Relaxed structures: Ta3Al5

In Ta3Al5, every Ta atom was replaced by Nb or W. Each began in the structure of Ta3Al5, and the atoms and the lattice relaxed within its symmetry.

Nb3Al5 (Pmmm), relaxed in r2SCAN (VASP):
{"group": "Pmmm", "cell": {"a": 3.864, "b": 4.032, "c": 8.317}, "sites": [["Al", "1a", 0, 0, 0], ["Al", "1c", 0, 0, 0.5], ["Al", "1h", 0.5, 0.5, 0.5], ["Al", "2s", 0.5, 0, 0.242], ["Nb", "1f", 0.5, 0.5, 0], ["Nb", "2r", 0, 0.5, 0.272]]}

W3Al5 (Pmmm), relaxed in r2SCAN (VASP):
{"group": "Pmmm", "cell": {"a": 3.513, "b": 4.218, "c": 8.116}, "sites": [["Al", "1a", 0, 0, 0], ["Al", "1c", 0, 0, 0.5], ["Al", "1h", 0.5, 0.5, 0.5], ["Al", "2s", 0.5, 0, 0.2469], ["W", "1f", 0.5, 0.5, 0], ["W", "2r", 0, 0.5, 0.2584]]}

W3Al5 (Pmmm), relaxed in PBEsol (VASP):
{"group": "Pmmm", "cell": {"a": 3.508, "b": 4.205, "c": 8.124}, "sites": [["Al", "1a", 0, 0, 0], ["Al", "1c", 0, 0, 0.5], ["Al", "1h", 0.5, 0.5, 0.5], ["Al", "2s", 0.5, 0, 0.2459], ["W", "1f", 0.5, 0.5, 0], ["W", "2r", 0, 0.5, 0.257]]}

W3Al5 (Pmmm), held on the lattice of Ta3Al5, relaxed in r2SCAN (VASP):
{"group": "Pmmm", "cell": {"a": 3.856, "b": 4.05, "c": 8.247}, "sites": [["Al", "1a", 0, 0, 0], ["Al", "1c", 0, 0, 0.5], ["Al", "1h", 0.5, 0.5, 0.5], ["Al", "2s", 0.5, 0, 0.2411], ["W", "1f", 0.5, 0.5, 0], ["W", "2r", 0, 0.5, 0.2565]]}

W3Al5 (Pmmm), held on the lattice of Ta3Al5, relaxed in PBEsol (VASP):
{"group": "Pmmm", "cell": {"a": 3.834, "b": 4.053, "c": 8.239}, "sites": [["Al", "1a", 0, 0, 0], ["Al", "1c", 0, 0, 0.5], ["Al", "1h", 0.5, 0.5, 0.5], ["Al", "2s", 0.5, 0, 0.2403], ["W", "1f", 0.5, 0.5, 0], ["W", "2r", 0, 0.5, 0.2536]]}
